Relaxed structures: GeBi2Te4

In a sheet of GeBi2Te4, every Bi atom was replaced by Sc, Ga or Sb. Each began in the structure of GeBi2Te4, and the atoms and the in-plane lattice relaxed within its symmetry.

A sheet of GeSc2Te4, relaxed in PBE (GPAW):
7
Lattice="4.1016 0 0 -2.0508 3.5521 0 0 0 23.5684" pbc="T T F"
Te 0 0 6.017
Ge 0 2.368 7.502
Te 2.051 1.184 10.109
Sc 0 0 11.721
Te 0 2.368 13.59
Sc 2.051 1.184 15.512
Te 0 0 17.07

A sheet of GeGa2Te4, unstable to distortion according to a learned potential, relaxed in PBE (GPAW):
7
Lattice="4.0695 0 0 -2.0348 3.5243 0 0 0 23.2379" pbc="T T F"
Te 0 0 6.298
Ge 0 2.35 7.807
Te 2.035 1.175 9.917
Ga 0 0 11.474
Te 0 2.35 13.179
Ga 2.035 1.175 15.173
Te 0 0 16.547

A sheet of GeSb2Te4, relaxed in PBE (GPAW):
7
Lattice="4.2592 0 0 -2.1296 3.6886 0 0 0 23.608" pbc="T T F"
Te 0 0 6.186
Ge 0 2.459 7.597
Te 2.13 1.23 9.812
Sb 0 0 11.557
Te 0 2.459 13.582
Sb 2.13 1.23 15.601
Te 0 0 17.322
